Relaxed structures: IrNi6Cu

In IrNi6Cu, every Cu atom was replaced by Ag or Au. Each began in the structure of IrNi6Cu, and the atoms and the lattice relaxed within its symmetry.

IrNi6Cu (P4/mmm), spin-polarized, relaxed in HSE06:
{"group": "P4/mmm", "cell": {"a": 3.604, "c": 7.092}, "sites": [["Cu", "1d", 0.5, 0.5, 0.5], ["Ir", "1c", 0.5, 0.5, 0], ["Ni", "1a", 0, 0, 0], ["Ni", "1b", 0, 0, 0.5], ["Ni", "4i", 0, 0.5, 0.2518]]}

IrNi6Ag (P4/mmm), spin-polarized, relaxed in HSE06:
{"group": "P4/mmm", "cell": {"a": 3.674, "c": 7.299}, "sites": [["Ag", "1d", 0.5, 0.5, 0.5], ["Ir", "1c", 0.5, 0.5, 0], ["Ni", "1a", 0, 0, 0], ["Ni", "1b", 0, 0, 0.5], ["Ni", "4i", 0, 0.5, 0.2402]]}

IrNi6Au (P4/mmm), spin-polarized, relaxed in r2SCAN:
{"group": "P4/mmm", "cell": {"a": 3.629, "c": 7.28}, "sites": [["Au", "1d", 0.5, 0.5, 0.5], ["Ir", "1c", 0.5, 0.5, 0], ["Ni", "1a", 0, 0, 0], ["Ni", "1b", 0, 0, 0.5], ["Ni", "4i", 0, 0.5, 0.2407]]}

IrNi6Au (P4/mmm), spin-polarized, relaxed in HSE06:
{"group": "P4/mmm", "cell": {"a": 3.689, "c": 7.459}, "sites": [["Au", "1d", 0.5, 0.5, 0.5], ["Ir", "1c", 0.5, 0.5, 0], ["Ni", "1a", 0, 0, 0], ["Ni", "1b", 0, 0, 0.5], ["Ni", "4i", 0, 0.5, 0.2407]]}

IrNi6Au (P4/mmm), held on the lattice of IrNi6Cu, spin-polarized, relaxed in r2SCAN:
{"group": "P4/mmm", "cell": {"a": 3.565, "c": 7.038}, "sites": [["Au", "1d", 0.5, 0.5, 0.5], ["Ir", "1c", 0.5, 0.5, 0], ["Ni", "1a", 0, 0, 0], ["Ni", "1b", 0, 0, 0.5], ["Ni", "4i", 0, 0.5, 0.2427]]}

IrNi6Au (P4/mmm), held on the lattice of IrNi6Cu, spin-polarized, relaxed in PBEsol:
{"group": "P4/mmm", "cell": {"a": 3.545, "c": 6.99}, "sites": [["Au", "1d", 0.5, 0.5, 0.5], ["Ir", "1c", 0.5, 0.5, 0], ["Ni", "1a", 0, 0, 0], ["Ni", "1b", 0, 0, 0.5], ["Ni", "4i", 0, 0.5, 0.242]]}

IrNi6Au (P4/mmm), held on the lattice of IrNi6Cu, spin-polarized, relaxed in HSE06:
{"group": "P4/mmm", "cell": {"a": 3.604, "c": 7.094}, "sites": [["Au", "1d", 0.5, 0.5, 0.5], ["Ir", "1c", 0.5, 0.5, 0], ["Ni", "1a", 0, 0, 0], ["Ni", "1b", 0, 0, 0.5], ["Ni", "4i", 0, 0.5, 0.243]]}
